Computed properties of YCuNiP2 (I-4m2)

This crystal was derived from CaCuNiP2 (I-4m2) by replacing Ca by Y.

Our DFT code relaxed the cell in r2SCAN, with our DFT code's soft PAW datasets, plane waves to 500 eV, Gaussian smearing of 0.1 eV. A copy was also relaxed with the hybrid HSE06 (our DFT code).

Computing times, on virtual CPUs of a shared AMD EPYC server
Method | k-points | One run
r2SCAN (our DFT code) | 9×9×9 | 49 s on 1 CPU
rMS-RPBEl (VASP) | 9×9×9 | not given
rSCAN (GPAW) | 9×9×9 | not given
HSE06 (our DFT code) | 7×7×7 | 83 s on 2 CPUs
HSE12s+SOC (our DFT code) | 7×7×7 | 3.6 min on 8 CPUs
PBEsol+DMFT (w2dynamics) | 12×12×12 | not given
One run is the wall time to compute the 5-atom cell from scratch, at fixed geometry with those k-points, plus any analysis of its bands, orbitals and charges, which differs between methods. DMFT's k-points and times are for primitive cells, which can have fewer atoms, and one run covers its bands and all the iterations of its loop.

The properties listed below are for a state with no moment on Ni. The formation energy's elemental references include orthorhombic P. The plasma energy is the unscreened one, from the bands' slopes on the Fermi surface, which was sampled on a fine grid of its own, and not on the k-mesh. It is not the plasmon's energy, which is shifted by transitions between bands. Among metals that have been measured, Drude fits to optical data mostly come within 10% of such values for simple and noble metals. They are up to about 40% lower for transition metals and their compounds, and lower still for strongly correlated ones. The mean over directions is a root mean square. The product ρλ of resistivity and mean free path follows from the Fermi surface alone, which was sampled on a fine grid of its own, and not on the k-mesh. It assumes one mean free path λ for all electrons, and gives neither ρ nor λ by itself. The smaller it is, the less resistivity a thin film's or wire's surfaces add. As a guide to real films it is rough: among metals that have been measured, fits to resistivity against thickness match it for some, and are larger for most, at times tenfold. The mean over directions is a harmonic one, and can be far from the value in any one direction: here the values in the basal plane and along c differ by a factor of up to 2.7. HSE06 tends to make a metal's bands too wide and its moments too large, so a GGA is often nearer to measurement.

The crystal is tetragonal (I-4m2). Its primitive cell in fractional coordinates:
a, b, c = 3.871, 3.871, 5.57 Å; α, β, γ = 110.33°, 110.33°, 90°
P 0.6212 0.6212 0.2423
P 0.3788 0.3788 0.7577
Y 0 0 0
Ni 0.25 0.75 0.5
Cu 0.75 0.25 0.5

Property | Method and value
Formation energy (eV/atom) | r2SCAN gives −0.885, HSE06 gives −0.918
Volume per atom (Å³) | r2SCAN gives 14.54, HSE06 gives 14.46
Drude plasma energy (mean over directions), in eV | r2SCAN gives 4.12
Resistivity times mean free path, ρλ (mean over directions), in 10⁻¹⁶ Ω m² | r2SCAN gives 12.7

It has no band gap in r2SCAN. It has none in HSE06 or HSE12s+SOC either. Local-orbital BLYP in the program SIESTA disagrees on the volume per atom, giving 15.99 Å³. Dynamical mean-field theory (PBEsol+DMFT in w2dynamics; U = 8.5 eV and J = 0.93 eV on Ni d; a static U of 2 eV on P p) describes the paramagnet at 600 K. Such results depend on U and J, and some true Mott insulators stay metals. The paramagnet is a Fermi liquid. It has a mass enhancement of 1.1 and no large unscreened d moment.

At 0 K, PBEsol in our DFT code finds it unstable against strain.